Relaxed structures from a DFT study of interstitial Pt in Si3N4 (P31c)

They can include metastable forms and reference structures, such as a clean host or a free molecule. Learned potentials proposed many of the starting structures, and made any amorphous part.

A periodic cell (N96PtSi72, charge -2), relaxed in r2SCAN:
169
Lattice="0 13.4278 0 11.6288 6.7139 0 -3.8763 6.7139 -11.2395" pbc="T T T"
Si 3.652 12.862 -11.235
Si 6.378 16.84 -11.219
Si 1.592 17.223 -11.225
Si -0.174 19.542 -11.195
Si 7.526 19.602 -11.217
Si 2.527 23.572 -11.234
Si 5.451 23.953 -11.235
N -2.691 8.832 -11.044
N 1.262 11.314 -11.011
N -2.452 13.402 -11.031
N 5.296 13.369 -11.009
N 1.228 15.537 -11.009
N -2.625 18.006 -11.022
N 5.118 18.029 -11.02
N 1.452 20.099 -11.005
N 5.087 22.265 -11.019
N 2.721 9.324 -9.698
N -1.678 11.095 -9.712
N 2.852 13.111 -9.698
N -1.162 16.02 -9.725
N 6.579 16.023 -9.685
N 2.201 17.812 -9.697
N -1.008 19.796 -9.677
N 6.707 19.86 -9.698
N 6.067 24.526 -9.701
Si 1.32 12.297 -9.59
Si -1.632 12.829 -9.604
Si 6.124 12.833 -9.591
N -0.002 13.412 -9.594
N 7.758 13.413 -9.588
Si 0.317 15.111 -9.593
Si 8.06 15.118 -9.603
Si -2.553 19.005 -9.6
Si 5.196 19.012 -9.59
Si 2.263 19.547 -9.586
N 3.885 20.134 -9.581
Si 4.194 21.834 -9.593
N 7.745 22.371 -8.755
N 0.003 8.937 -8.739
N 3.876 15.655 -8.732
Si -2.309 16.306 -8.458
Si -0.215 7.249 -8.418
Si 1.573 9.596 -8.424
Si -1.348 9.978 -8.432
Si 3.654 13.968 -8.419
Si 5.443 16.309 -8.412
Si 2.522 16.688 -8.417
Si 7.531 20.688 -8.423
Si 6.402 23.406 -8.423
N -2.627 8.816 -8.221
N 1.208 11.282 -8.207
N -2.458 13.434 -8.224
N 5.302 13.44 -8.208
N 1.247 15.525 -8.212
N -2.679 17.991 -8.224
N 5.087 18 -8.205
N 1.432 20.158 -8.208
N 5.119 22.251 -8.204
N -1.688 15.731 -6.957
N -1.026 7.016 -6.893
N 2.187 9.026 -6.891
N -1.156 10.797 -6.9
N 6.596 10.806 -6.897
N 2.846 13.722 -6.895
N 6.059 15.734 -6.882
N 2.709 17.522 -6.908
N 6.725 20.445 -6.894
Si 2.244 7.291 -6.78
Si 0.312 11.725 -6.782
Si 8.07 11.723 -6.795
N -0.001 13.424 -6.793
N 7.755 13.426 -6.791
Si -1.631 14.003 -6.792
Si 6.122 13.998 -6.78
Si 9.073 14.547 -6.787
Si 1.315 14.554 -6.761
Si 4.181 18.431 -6.774
N 3.875 20.14 -6.775
Si 5.194 21.262 -6.776
N 3.881 11.182 -5.959
N -0.014 17.888 -5.945
N 7.753 17.89 -5.945
Si -0.231 6.143 -5.614
Si 2.525 10.165 -5.619
Si 5.452 10.549 -5.612
Si 3.653 12.866 -5.613
Si -1.378 16.817 -5.634
Si 6.405 16.867 -5.611
Si 1.579 17.255 -5.586
Si 9.328 17.259 -5.616
Si 7.53 19.575 -5.62
N 1.41 6.7 -5.402
N 5.099 8.859 -5.399
N 1.239 11.313 -5.399
N 9.002 11.321 -5.42
N 5.296 13.393 -5.409
N 1.213 15.574 -5.403
N 8.959 15.565 -5.407
N 5.153 18.048 -5.41
N 9.175 20.064 -5.438
N -1.43 15.734 -4.296
N 2.461 17.872 -4.206
N -1.074 6.466 -4.113
N 2.728 9.347 -4.088
N 6.051 11.122 -4.073
N 2.866 13.073 -4.096
N 6.609 16.064 -4.078
N 9.944 17.833 -4.086
N 6.738 19.845 -4.088
Si 2.292 6.137 -4.008
N 3.906 6.753 -3.971
Si 4.21 8.441 -3.967
Si 1.299 12.344 -3.979
Si 9.043 12.311 -3.994
N 7.724 13.433 -3.979
N -0.002 13.466 -3.972
Si 8.063 15.127 -3.981
Si 5.202 19.03 -3.972
Si 10.021 19.594 -3.989
Si 6.075 12.87 -3.946
Si 0.301 15.286 -3.9
N 0.004 8.948 -3.12
N 7.77 8.963 -3.072
N 3.894 15.736 -3.121
Pt 0.129 3.98 -2.798
Si -0.217 7.255 -2.824
Si 7.549 7.28 -2.806
Si 1.574 9.611 -2.818
Si 9.425 9.606 -2.829
Si 6.43 9.991 -2.798
Si 3.485 14.086 -2.799
Si 5.449 16.334 -2.804
Si 2.411 16.708 -2.816
Si 10.28 16.7 -2.817
N 1.626 15.076 -2.691
N 1.443 6.744 -2.621
N 5.133 8.841 -2.578
N 1.2 11.292 -2.598
N 8.912 11.3 -2.615
N 5.234 13.496 -2.597
N 9.003 15.535 -2.596
N 5.14 18.036 -2.574
N 9.171 20.131 -2.584
N 6.73 7.006 -1.273
N 2.191 9.021 -1.287
N 6.59 10.813 -1.261
N 10.605 13.725 -1.279
N 6.069 15.743 -1.268
N 10.472 17.496 -1.271
N 2.761 4.07 -1.244
Si 4.208 5.001 -1.169
N 3.884 6.708 -1.161
Si 2.254 7.283 -1.182
Si 9.986 7.264 -1.158
Si 5.204 7.827 -1.169
N 9.848 8.979 -1.21
Si 0.311 11.706 -1.169
Si 8.059 11.728 -1.171
N 7.739 13.429 -1.167
N 2.896 13.654 -1.181
Si 6.09 14.004 -1.188
Si 9.062 14.541 -1.174
N -0.012 13.394 -1.126
Si 1.369 14.446 -1.129
N 3.898 11.149 -0.279
N 7.756 17.888 -0.301
N -0.02 4.48 -0.182
Si 1.575 3.805 -0.019
Si 2.531 10.137 -0.006

A periodic cell (N96PtSi72, charge -2), relaxed in r2SCAN:
169
Lattice="0 13.4278 0 11.6288 6.7139 0 -3.8763 6.7139 -11.2395" pbc="T T T"
Si -2.29 10.529 -11.188
Si 6.391 16.852 -11.187
N 7.751 17.898 -11.226
Si 7.527 19.6 -11.188
N -2.678 8.833 -11.021
N 1.255 11.319 -11.014
N -2.44 13.399 -11.022
N 5.302 13.387 -11.015
N 1.217 15.561 -11.019
N -2.634 18.013 -11.018
N 5.116 18.035 -11.021
N 1.416 20.122 -11.019
N 5.07 22.275 -11.015
N 2.714 9.332 -9.706
N -1.622 11.106 -9.675
N 2.852 13.117 -9.706
N -1.156 16.044 -9.709
N 6.557 15.984 -9.675
N 2.183 17.825 -9.709
N -1.028 19.826 -9.709
N 6.692 19.891 -9.676
N 6.061 24.532 -9.706
Si 1.32 12.302 -9.593
Si -1.621 12.84 -9.591
Si 6.122 12.839 -9.593
N 0.006 13.428 -9.586
N 7.753 13.415 -9.585
Si 0.316 15.126 -9.602
Si 8.058 15.117 -9.59
Si -2.56 19.011 -9.601
Si 5.191 19.024 -9.591
Si 2.242 19.559 -9.601
N 3.868 20.139 -9.586
Si 4.186 21.84 -9.593
N 0.005 8.942 -8.735
N 3.869 15.658 -8.736
N 7.754 22.382 -8.736
Si -0.224 7.255 -8.435
Si 1.574 9.601 -8.428
Si -1.34 9.977 -8.408
Si 3.655 13.97 -8.428
Si -2.3 16.314 -8.435
Si 5.438 16.305 -8.409
Si 2.522 16.7 -8.435
Si 7.529 20.699 -8.409
Si 6.399 23.411 -8.428
N -2.632 8.825 -8.21
N 1.213 11.288 -8.206
N -2.456 13.442 -8.21
N 5.297 13.439 -8.206
N 1.246 15.538 -8.218
N -2.667 18 -8.218
N 5.087 18 -8.21
N 1.421 20.158 -8.218
N 5.118 22.254 -8.206
N -1.035 7.012 -6.919
N 2.196 9.023 -6.902
N -1.151 10.792 -6.877
N 6.588 10.812 -6.903
N 2.843 13.72 -6.903
N -1.683 15.732 -6.92
N 6.049 15.734 -6.877
N 2.717 17.524 -6.92
N 6.729 20.456 -6.877
Si 2.239 7.288 -6.792
Si 0.319 11.718 -6.777
Si 8.069 11.715 -6.792
N 0.005 13.422 -6.785
N 7.749 13.418 -6.785
Si -1.629 14 -6.78
Si 6.116 13.998 -6.777
Si 9.066 14.544 -6.779
Si 1.319 14.551 -6.792
Si 4.19 18.437 -6.779
N 3.874 20.141 -6.785
Si 5.192 21.266 -6.777
N 0 17.899 -5.957
N 3.876 11.185 -5.942
N 7.752 17.898 -5.924
Si -0.245 6.163 -5.616
Si 2.537 10.137 -5.614
Si 5.452 10.55 -5.615
Si 3.638 12.867 -5.614
Si -1.343 16.84 -5.616
Si 6.401 16.867 -5.605
Si 9.321 17.244 -5.605
Si 1.588 17.265 -5.615
Si 7.534 19.585 -5.605
N 1.409 6.701 -5.413
N 5.096 8.865 -5.405
N 1.256 11.288 -5.404
N 8.993 11.29 -5.413
N 5.275 13.401 -5.405
N 1.225 15.563 -5.413
N 8.913 15.569 -5.41
N 5.155 18.058 -5.41
N 9.188 20.069 -5.41
N -1.184 6.589 -4.215
N -1.244 15.813 -4.215
N 2.43 17.865 -4.217
N 2.733 9.331 -4.08
N 6.053 11.121 -4.08
N 2.842 13.101 -4.08
N 6.555 16.055 -4.071
N 9.947 17.784 -4.071
N 6.754 19.856 -4.071
Si 2.303 6.151 -4.02
N 3.926 6.75 -3.992
Si 4.223 8.439 -3.964
Si 1.325 12.257 -3.964
Si 9.021 12.339 -4.019
Si 6.079 12.858 -3.964
N 0.009 13.358 -3.992
N 7.691 13.445 -3.992
Si 0.303 15.063 -4.019
Si 8.034 15.133 -3.969
Si 5.216 19.037 -3.969
Si 10.006 19.526 -3.969
N -0.009 8.832 -3.076
N 7.856 8.997 -3.076
N 3.779 15.727 -3.076
Si -0.206 7.018 -2.796
Si 7.582 7.317 -2.809
Si 1.546 9.515 -2.807
Si 9.527 9.731 -2.796
Si 6.486 10.001 -2.807
Si 3.594 14.039 -2.807
Si 5.371 16.329 -2.809
Si 10.302 16.622 -2.809
Si 2.303 16.808 -2.795
Pt 0.001 4.47 -2.68
N 1.555 6.829 -2.635
N 5.183 8.839 -2.596
N 1.191 11.225 -2.595
N 8.812 11.353 -2.634
N 5.253 13.491 -2.596
N 1.264 15.371 -2.635
N 8.966 15.534 -2.582
N 5.098 18.03 -2.582
N 9.193 20.132 -2.582
N 6.758 7.035 -1.275
N 2.212 9.026 -1.259
N 6.578 10.823 -1.259
N 2.838 13.705 -1.259
N 6.028 15.756 -1.275
N 10.47 17.477 -1.275
N 2.724 4.1 -1.222
Si 4.194 5.012 -1.163
Si 2.287 7.298 -1.159
Si 10 7.282 -1.164
Si 5.228 7.843 -1.174
N 9.944 9.011 -1.223
Si 0.305 11.684 -1.173
Si 8.036 11.751 -1.159
N 10.588 13.729 -1.224
Si 6.094 14.027 -1.174
Si 1.305 14.503 -1.159
Si 9.063 14.546 -1.164
N 3.915 6.721 -1.147
N -0.01 13.382 -1.147
N 7.722 13.45 -1.147
N 3.876 11.185 -0.299
N 7.752 17.898 -0.307
Si 7.537 6.159 -0.004
Si 2.527 10.152 0.001
Si 5.444 10.533 0
Si 3.657 12.869 0.001
Si 6.397 16.868 -0.003
Si 9.322 17.24 -0.004

A periodic cell (N48PtSi36, charge -2), relaxed in r2SCAN:
85
Lattice="3.8763 -6.7139 5.6197 -7.7525 0 5.6197 -3.8763 -6.7139 -5.6197" pbc="T T T"
N -3.857 -6.691 -3.974
N -2.661 -8.824 -2.602
N -6.337 -6.724 -2.59
N -2.449 -4.806 -2.643
N -1.679 -11.082 -1.3
N -5.028 -9.321 -1.278
N -8.777 -6.398 -1.282
N -0.99 -6.408 -1.258
N -1.161 -2.615 -1.29
Si -3.546 -8.411 -1.168
N -3.871 -6.714 -1.152
Si -5.509 -6.135 -1.181
Si -2.524 -5.624 -1.153
N -5.615 -4.418 -1.238
Si -6.172 -9.58 0
Si -7.967 -7.252 -0.009
Si -0.213 -7.279 -0.006
Si -5.255 -3.28 0
Si -2.308 -2.858 -0.001
Si -1.335 -10.013 0.09
N -2.624 -8.813 0.218
N -6.324 -6.741 0.209
N -2.67 -4.556 0.195
N -1.475 -11.316 1.305
N -5.58 -9.009 1.536
N -8.758 -7.028 1.523
N -1.083 -6.875 1.479
N -5.029 -4.071 1.544
N -1.677 -2.284 1.522
Si -10.315 -7.798 1.638
Si -2.558 -7.825 1.647
Si -5.507 -7.273 1.644
N -3.884 -6.68 1.634
Si -3.556 -4.994 1.624
Si -1.613 -0.51 1.61
Si 0.251 -11.617 1.662
Pt -0.152 -9.315 2.404
N -3.843 -11.154 2.544
N -7.722 -4.444 2.486
N 0.011 -4.433 2.495
Si -4.075 -12.83 2.808
Si -2.17 -10.46 2.764
Si -5.174 -10.12 2.828
Si -8.007 -6.123 2.804
Si -0.215 -6.122 2.783
Si -6.17 -3.795 2.813
Si 1.592 -3.791 2.813
Si -9.115 -3.45 2.794
Si -1.346 -3.404 2.797
N -6.475 -11.294 3.015
N -2.885 -8.808 3.002
N -6.336 -6.652 3.017
N 1.444 -6.627 2.987
N -2.628 -4.571 3.015
N -6.523 -2.103 3.027
N -1.027 -6.396 4.32
N -5.574 -4.375 4.35
Si -6.428 -12.282 4.448
N -5.073 -9.309 4.373
Si -5.524 -6.111 4.446
Si 2.249 -6.09 4.446
Si -2.561 -5.571 4.436
Si -7.444 -1.679 4.442
Si -3.622 -8.39 4.468
N -3.893 -6.673 4.472
N -7.761 -8.939 5.165
N -3.871 -2.226 5.287
N -0.027 -8.96 5.352
Si -6.223 -9.598 5.63
Si -0.232 -7.269 5.604
Si -5.225 -3.246 5.617
N -6.544 -11.283 5.827
N -2.63 -8.792 5.827
N 1.423 -6.831 5.753
N -6.324 -6.729 5.837
N -2.653 -4.556 5.822
N -6.506 -2.091 5.828
N -5.445 -8.995 7.111
N -1.019 -6.979 7.14
N -5.017 -4.059 7.145
Si -5.473 -7.261 7.248
Si -2.543 -7.805 7.257
N -3.849 -6.673 7.262
Si -3.536 -4.974 7.26
N -3.875 -6.693 10.06

A periodic cell (N48PtSi36, charge -4), relaxed in r2SCAN:
85
Lattice="3.8763 -6.7139 5.6197 -7.7525 0 5.6197 -3.8763 -6.7139 -5.6197" pbc="T T T"
N -3.824 -6.774 -3.941
N -2.798 -8.947 -2.582
N -6.286 -6.689 -2.624
N -2.689 -4.55 -2.561
N -8.823 -6.737 -1.449
N -1.779 -11.137 -1.284
N -5.017 -9.376 -1.251
N -1.002 -6.392 -1.339
N -1.2 -2.549 -1.278
N -3.829 -6.741 -1.165
Si -5.471 -6.188 -1.168
Si -2.518 -5.606 -1.192
N -5.576 -4.435 -1.209
Si -3.527 -8.469 -1.116
Si -0.186 -7.251 -0.07
Si -1.107 -10.129 0.016
Si -6.189 -9.581 0.012
Si -5.248 -3.278 0.027
Si -2.3 -2.892 -0.011
Si -7.998 -7.197 0.1
N -2.538 -8.881 0.212
N -6.208 -6.918 0.16
N -2.651 -4.588 0.216
Pt -8.595 -4.918 0.633
N -5.521 -9.064 1.535
N -0.99 -7.027 1.504
N -1.703 -2.327 1.536
Si -2.495 -7.887 1.61
Si -5.453 -7.334 1.643
N -3.815 -6.74 1.647
Si -3.537 -5.031 1.644
N -5.011 -4.081 1.562
Si -1.588 -0.593 1.63
Si 0.23 -11.745 1.681
N -1.254 -10.824 1.671
Si -10.282 -7.969 1.669
N -8.634 -7.673 1.745
N -0.019 -4.503 2.435
N -3.904 -11.214 2.62
Si -7.992 -6.187 2.593
Si -4.095 -12.943 2.822
Si -0.204 -6.173 2.78
N -7.702 -4.363 2.789
Si 1.55 -3.871 2.817
Si -9.13 -3.402 2.795
Si -1.32 -3.436 2.817
Si -2.35 -10.543 2.898
Si -5.242 -10.14 2.864
Si -6.128 -3.778 2.879
N 1.44 -6.657 3.022
N -6.282 -6.609 2.957
N -2.611 -4.592 3.03
N -6.504 -2.096 3.02
N -6.496 -11.307 3.075
N -2.622 -8.835 3.051
N -5.08 -9.082 4.222
N -1.001 -6.396 4.321
Si -3.567 -8.357 4.422
Si -5.489 -6.11 4.412
Si 2.308 -6.13 4.445
N -5.457 -4.38 4.356
Si -7.429 -1.68 4.44
N -3.838 -6.662 4.46
Si -2.532 -5.558 4.47
Si -6.293 -12.25 4.63
N -0.009 -8.965 5.309
N -7.667 -8.898 5.286
N -3.855 -2.253 5.285
Si -6.064 -9.743 5.622
Si -0.19 -7.264 5.589
Si -5.185 -3.259 5.646
N -7.342 -11.193 5.702
N -2.637 -8.806 5.826
N 1.456 -6.759 5.821
N -6.315 -6.65 5.817
N -6.556 -2.2 5.827
N -2.631 -4.576 5.868
N -1.007 -6.998 7.084
N -5.62 -8.933 7.201
Si -5.507 -7.242 7.238
N -5.032 -4.12 7.17
Si -2.543 -7.809 7.258
N -3.859 -6.692 7.259
Si -3.53 -4.995 7.311
N -3.828 -6.714 10.077

A periodic cell (N48PtSi36, charge -4), relaxed in r2SCAN:
85
Lattice="3.8763 -6.7139 5.6197 -7.7525 0 5.6197 -3.8763 -6.7139 -5.6197" pbc="T T T"
N -3.859 -6.783 -4.053
N -2.687 -8.949 -2.663
N -6.343 -6.719 -2.665
N -2.573 -4.739 -2.701
N -8.792 -6.435 -1.378
N -5.053 -9.36 -1.322
Si -3.55 -8.469 -1.253
N -1.033 -6.477 -1.327
Si -5.525 -6.112 -1.269
N -5.489 -4.381 -1.286
N -1.656 -11.029 -1.226
N -3.895 -6.755 -1.237
Si -2.558 -5.651 -1.226
N -1.063 -2.793 -1.248
Si -6.208 -9.629 -0.067
Si -7.994 -7.274 -0.1
Si -1.33 -9.974 0.032
Si -0.209 -7.283 -0.004
Si -5.226 -3.303 0.032
Si -2.274 -2.939 -0.015
N -6.359 -6.715 0.136
N -2.625 -8.814 0.156
N -2.704 -4.618 0.155
N -5.637 -9.028 1.448
N -1.173 -6.858 1.391
Si 0.353 -11.808 1.524
N -1.137 -10.943 1.46
N -8.771 -7.082 1.47
N -5.087 -4.162 1.523
N -1.666 -2.316 1.498
Si -10.306 -7.926 1.604
Si -2.611 -7.806 1.563
Si -5.563 -7.307 1.572
N -3.948 -6.721 1.575
Si -3.595 -5.043 1.591
Si -1.634 -0.581 1.574
N -3.981 -11.225 2.269
N -0.12 -4.481 2.414
N -7.765 -4.533 2.488
Si -4.098 -12.805 2.685
Si -5.212 -10.227 2.673
Si -0.162 -6.25 2.744
Si -9.132 -3.43 2.71
Si -7.995 -6.205 2.765
N 1.615 -5.961 2.827
Si 1.545 -4.079 2.76
Si -6.22 -3.868 2.786
Si -1.392 -3.451 2.764
Si -1.383 -10 2.94
N -2.733 -8.825 2.917
Pt 0.497 -8.611 2.902
N -6.601 -11.312 2.969
N -6.349 -6.726 2.986
N -2.708 -4.59 2.988
N -6.555 -2.168 2.96
N -5.063 -9.36 4.189
Si -6.445 -12.341 4.339
N -1.029 -6.375 4.311
N -5.576 -4.432 4.302
Si -3.591 -8.47 4.35
N -3.891 -6.746 4.395
Si -5.524 -6.179 4.433
Si 2.271 -6.035 4.419
Si -2.581 -5.615 4.391
Si -7.45 -1.735 4.389
N -3.88 -2.243 5.181
N -7.71 -8.971 5.319
Si -6.113 -9.665 5.525
N 0.019 -8.988 5.544
Si -0.226 -7.28 5.564
Si -5.217 -3.284 5.554
N -6.515 -11.359 5.732
N -2.613 -8.843 5.734
N 1.435 -6.765 5.74
N -6.333 -6.756 5.808
N -2.715 -4.597 5.767
N -6.482 -2.121 5.754
N -5.178 -9.208 6.862
N -1.06 -7.044 7.088
N -5.016 -4.045 7.069
Si -2.593 -7.854 7.177
N -3.907 -6.756 7.21
Si -3.612 -5.054 7.197
Si -5.602 -7.404 7.368
N -3.891 -6.749 10.023

A periodic cell (N96PtSi72, charge -4), relaxed in r2SCAN:
169
Lattice="0 13.4278 0 11.6288 6.7139 0 -3.8763 6.7139 -11.2395" pbc="T T T"
Si -2.257 10.513 -11.197
N -3.847 11.185 -11.234
Si -1.338 16.95 -11.179
Si -0.208 19.626 -11.214
Si 5.443 23.976 -11.237
Si 6.413 16.861 -11.147
N -2.667 8.829 -11.013
N 1.267 11.331 -11.018
N -2.427 13.415 -11.04
N 5.299 13.433 -11.033
N 1.213 15.574 -11.024
N 5.127 18.033 -11.025
N -2.638 18.076 -11.002
N 1.428 20.163 -10.997
N 5.066 22.293 -11.014
N 2.721 9.346 -9.702
N -1.611 11.112 -9.677
N 2.859 13.129 -9.716
N -1.136 16.097 -9.661
N 2.208 17.834 -9.736
N -1.028 19.857 -9.687
N 6.709 19.898 -9.715
N 6.056 24.555 -9.701
Si 1.325 12.315 -9.603
Si -1.617 12.849 -9.609
Si 6.116 12.866 -9.612
N 0.008 13.442 -9.591
N 7.746 13.438 -9.578
Si 0.317 15.145 -9.611
Si 8.07 15.128 -9.582
N 6.576 16.002 -9.647
Si -2.564 19.045 -9.584
Si 5.205 19.036 -9.608
Si 2.253 19.568 -9.59
N 3.88 20.15 -9.587
Si 4.192 21.851 -9.591
N 3.883 15.661 -8.751
N 0.013 8.947 -8.726
N 7.758 22.401 -8.737
Si 2.532 16.702 -8.47
Si -0.209 7.26 -8.405
Si 1.583 9.605 -8.42
Si -1.331 9.983 -8.406
Si 3.662 13.974 -8.437
Si -2.298 16.337 -8.408
Si 5.442 16.32 -8.401
Si 7.526 20.71 -8.433
Si 6.4 23.428 -8.422
N -2.617 8.826 -8.201
N 1.212 11.296 -8.216
N 5.303 13.449 -8.209
N -2.455 13.459 -8.231
N 1.264 15.533 -8.239
N -2.675 18.022 -8.207
N 5.097 18.014 -8.221
N 1.432 20.161 -8.203
N 5.125 22.265 -8.207
N 2.713 17.535 -6.978
N -1.021 7.005 -6.896
N 2.196 9.024 -6.901
N -1.151 10.8 -6.877
N 6.591 10.813 -6.891
N 2.846 13.713 -6.919
N -1.695 15.74 -6.892
N 6.048 15.739 -6.877
N 6.727 20.458 -6.901
Si 0.318 11.726 -6.785
Si 8.07 11.724 -6.772
N -0.008 13.423 -6.811
N 7.751 13.43 -6.778
Si -1.64 14.007 -6.791
Si 6.118 14.005 -6.775
Si 1.319 14.535 -6.824
Si 9.085 14.543 -6.764
Si 4.181 18.442 -6.791
N 3.876 20.144 -6.793
Si 5.19 21.266 -6.775
Si 2.237 7.279 -6.742
N 3.883 11.197 -5.994
N 7.75 17.903 -5.975
N 0.016 17.877 -5.915
Si -0.217 6.148 -5.575
Si 2.543 10.158 -5.625
Si 5.438 10.532 -5.609
Si 3.641 12.865 -5.622
Si -1.346 16.84 -5.581
Si 6.402 16.882 -5.617
Si 1.632 17.225 -5.644
Si 9.311 17.264 -5.61
Si 7.515 19.585 -5.612
N 1.234 15.525 -5.456
N 1.419 6.673 -5.384
N 5.067 8.848 -5.403
N 1.262 11.314 -5.424
N 9.009 11.316 -5.409
N 5.273 13.42 -5.4
N 8.925 15.582 -5.406
N 5.149 18.049 -5.436
N 9.171 20.094 -5.426
N 2.578 17.679 -4.321
N -1.181 6.594 -4.19
N 2.745 9.402 -4.111
N 6.009 11.129 -4.087
N 2.851 13.084 -4.078
N -1.155 15.906 -4.139
N 6.578 16.07 -4.084
N 9.877 17.848 -4.076
N 6.731 19.783 -4.083
N 3.855 6.7 -3.966
Si 4.153 8.4 -3.965
Si 9.023 12.352 -4.001
Si 6.079 12.844 -3.965
N 0.011 13.367 -4.003
N 7.687 13.451 -3.986
Si 0.347 15.058 -4.043
Si 8.042 15.138 -3.97
Si 5.165 19.028 -3.985
Si 9.982 19.582 -3.972
Si 1.32 12.23 -3.948
Si 2.144 6.054 -3.815
N 7.65 8.935 -3.277
N -0.12 8.972 -3.151
N 3.88 15.645 -3.076
Si 7.542 7.357 -2.862
Si 6.431 9.937 -2.852
Si 2.498 16.743 -2.851
Si -0.158 7.198 -2.828
Si 1.545 9.372 -2.801
Si 3.633 13.98 -2.795
Si 5.427 16.324 -2.801
Si 10.226 16.713 -2.805
Pt 0.463 4.838 -2.69
N 1.625 7.493 -2.722
N 1.305 15.426 -2.655
N 5.033 8.872 -2.563
Si 10.235 10.145 -2.645
N 1.193 11.211 -2.592
N 8.889 11.338 -2.639
N 5.28 13.442 -2.567
N 8.918 15.579 -2.564
N 5.087 18.009 -2.587
N 9.167 20.164 -2.588
N 6.725 7.038 -1.295
N 6.584 10.803 -1.295
N 2.845 13.719 -1.252
N 6.07 15.75 -1.27
N 10.452 17.529 -1.264
N 2.817 3.962 -1.194
Si 4.188 5.012 -1.167
Si 9.991 7.343 -1.204
Si 5.193 7.848 -1.192
N 2.216 9.139 -1.15
N 10.019 9.069 -1.219
Si 0.32 11.707 -1.196
Si 8.059 11.706 -1.2
N -0.011 13.417 -1.173
N 10.607 13.794 -1.248
Si 6.125 14.014 -1.163
Si 1.311 14.529 -1.178
Si 9.063 14.56 -1.169
N 3.882 6.716 -1.128
Si 2.29 7.419 -1.137
N 7.747 13.427 -1.146
N 3.898 11.237 -0.257
N 7.754 17.92 -0.304
Si 7.53 6.191 -0.033
Si 5.458 10.541 -0.027
Si 11.427 12.894 -0.016
Si 6.408 16.88 -0.001

A periodic cell (N48PtSi36, charge +3, net moment 1 μB), relaxed in HSE06:
85
Lattice="3.8763 -6.7139 5.6197 -7.7525 0 5.6197 -3.8763 -6.7139 -5.6197" pbc="T T T"
N -3.862 -6.729 -3.951
N -2.655 -8.876 -2.574
N -6.342 -6.729 -2.598
N -2.604 -4.621 -2.592
N -1.661 -11.127 -1.262
N -5.038 -9.325 -1.272
N -8.787 -6.423 -1.275
N -1.082 -2.693 -1.283
Si -3.539 -8.46 -1.151
N -1.001 -6.388 -1.249
Si -5.469 -6.236 -1.23
Si -2.544 -5.606 -1.168
N -5.62 -4.439 -1.211
N -3.857 -6.745 -1.147
Si -1.338 -10.009 0.016
Si -6.164 -9.648 -0.003
Si -8.055 -7.329 0.001
Si -0.213 -7.277 0.032
Si -5.01 -3.212 -0.036
Si -2.224 -2.898 -0.001
N -2.622 -8.856 0.24
N -2.72 -4.562 0.193
N -6.421 -6.591 0.258
Pt -6.973 -4.538 0.419
N -5.57 -9.025 1.519
N -1.038 -7.013 1.542
N -1.653 -2.328 1.528
Si 0.33 -11.749 1.64
N -1.144 -10.832 1.564
Si -2.544 -7.859 1.648
N -8.778 -7.042 1.557
N -3.88 -6.737 1.646
N -4.995 -4.075 1.55
Si -1.607 -0.595 1.634
Si -10.314 -7.862 1.673
Si -5.499 -7.314 1.69
Si -3.495 -5.067 1.652
N -7.699 -4.511 2.389
N -3.892 -11.221 2.499
N 0.017 -4.489 2.518
Si -4.119 -12.912 2.798
Si -2.339 -10.557 2.767
Si -5.242 -10.172 2.8
Si -7.971 -6.24 2.846
Si -0.205 -6.173 2.815
Si 1.593 -3.85 2.831
Si -9.115 -3.44 2.798
Si -1.32 -3.448 2.818
Si -6.11 -3.804 2.917
N -6.5 -11.337 3.025
N -2.656 -8.879 3.039
N -6.313 -6.69 3.049
N 1.435 -6.711 3.043
N -2.614 -4.61 3.031
N -6.505 -2.154 3.055
N -5.039 -9.358 4.34
N -1.021 -6.428 4.342
Si -3.573 -8.449 4.43
N -5.546 -4.429 4.391
Si -6.449 -12.31 4.452
N -3.849 -6.752 4.473
Si -5.485 -6.17 4.494
Si 2.267 -6.138 4.456
Si -2.541 -5.612 4.46
Si -7.405 -1.707 4.476
N 0.11 -8.89 5.248
N -7.757 -8.958 5.328
N -3.847 -2.258 5.313
Si -6.196 -9.605 5.62
Si -0.169 -7.211 5.611
Si -5.196 -3.293 5.67
N -6.528 -11.299 5.844
N -2.663 -4.605 5.843
N -6.457 -2.11 5.848
N -2.664 -9.033 5.867
N -6.318 -6.766 5.857
N 1.454 -6.709 5.858
N -5.534 -9.048 7.144
N -1.026 -7.078 7.127
N -5.019 -4.127 7.173
Si -2.557 -7.877 7.283
Si -5.496 -7.31 7.282
N -3.856 -6.759 7.264
Si -3.553 -5.048 7.267
N -3.865 -6.735 10.083
